Relaxed structures: GeSnSi4N8

A uniaxial stress strained GeSnSi4N8 along [100]. Positive strain is tensile. Indices refer to the conventional cell of the ordered crystal (P1). The atoms and the rest of the lattice relaxed, so that the only stress is the imposed one.

GeSnSi4N8 (P1), -2.4% uniaxial strain along [100], relaxed in PBEsol (VASP):
14
Lattice="-5.6361 0.004 0.0047 1.856 2.7177 4.8012 1.8201 2.7471 -4.8031" pbc="T T T"
Ge 1.796 2.76 -4.691
N -3.458 2.737 -2.861
N -0.642 2.217 -2.735
Si -1.914 3.433 -2.382
Si 0.841 2.362 -1.765
N -4.479 0.952 -0.867
N 0.779 3.586 -0.555
N -2.057 3.747 -0.633
N -1.51 0.976 -0.219
Si -1.911 2.434 0.546
Si 0.953 3.392 1.158
N -3.39 2.221 1.532
N -0.572 2.752 1.578
Sn -0.974 2.689 3.514

GeSnSi4N8 (P1), -1.2% uniaxial strain along [100], relaxed in PBEsol (VASP):
14
Lattice="-5.7054 0.0016 0.0024 1.8821 2.7133 4.787 1.8416 2.7425 -4.7873" pbc="T T T"
Ge 1.818 2.758 -4.684
N -3.498 2.73 -2.855
N -0.65 2.209 -2.726
Si -1.94 3.418 -2.377
Si 0.85 2.363 -1.769
N -4.539 0.946 -0.877
N 0.788 3.583 -0.555
N -2.082 3.736 -0.63
N -1.522 0.974 -0.212
Si -1.929 2.432 0.555
Si 0.963 3.376 1.156
N -3.432 2.209 1.517
N -0.574 2.748 1.578
Sn -0.984 2.699 3.518

GeSnSi4N8 (P1), +1.2% uniaxial strain along [100], relaxed in PBEsol (VASP):
14
Lattice="-5.8439 -0.0013 -0.0024 1.9333 2.7029 4.7595 1.8836 2.7331 -4.7572" pbc="T T T"
Ge 1.858 2.755 -4.671
N -3.58 2.721 -2.846
N -0.668 2.193 -2.705
Si -1.991 3.389 -2.369
Si 0.869 2.364 -1.776
N -4.66 0.933 -0.897
N 0.808 3.575 -0.555
N -2.131 3.714 -0.626
N -1.548 0.967 -0.198
Si -1.964 2.426 0.571
Si 0.984 3.347 1.153
N -3.516 2.186 1.489
N -0.581 2.743 1.577
Sn -1.007 2.717 3.525

GeSnSi4N8 (P1), +2.4% uniaxial strain along [100], relaxed in PBEsol (VASP):
14
Lattice="-5.9132 -0.0029 -0.0049 1.9589 2.6975 4.7461 1.9046 2.7285 -4.7427" pbc="T T T"
Ge 1.879 2.753 -4.665
N -3.621 2.717 -2.841
N -0.677 2.184 -2.694
Si -2.016 3.376 -2.366
Si 0.879 2.364 -1.78
N -4.72 0.927 -0.908
N 0.817 3.572 -0.555
N -2.154 3.702 -0.624
N -1.562 0.962 -0.19
Si -1.981 2.423 0.578
Si 0.994 3.333 1.151
N -3.558 2.174 1.473
N -0.584 2.741 1.577
Sn -1.018 2.725 3.527

GeSnSi4N8 (P1), +2.4% uniaxial strain along [100], other dimensions held, relaxed in PBEsol (VASP):
14
Lattice="-5.9133 -0.0005 0 1.9538 2.7086 4.7728 1.9076 2.7382 -4.7717" pbc="T T T"
Ge 1.883 2.763 -4.692
N -3.623 2.734 -2.854
N -0.678 2.192 -2.705
Si -2.015 3.393 -2.375
Si 0.88 2.371 -1.786
N -4.719 0.93 -0.912
N 0.822 3.584 -0.558
N -2.151 3.719 -0.626
N -1.565 0.964 -0.187
Si -1.984 2.431 0.579
Si 0.991 3.35 1.157
N -3.562 2.184 1.483
N -0.59 2.758 1.586
Sn -1.021 2.732 3.544
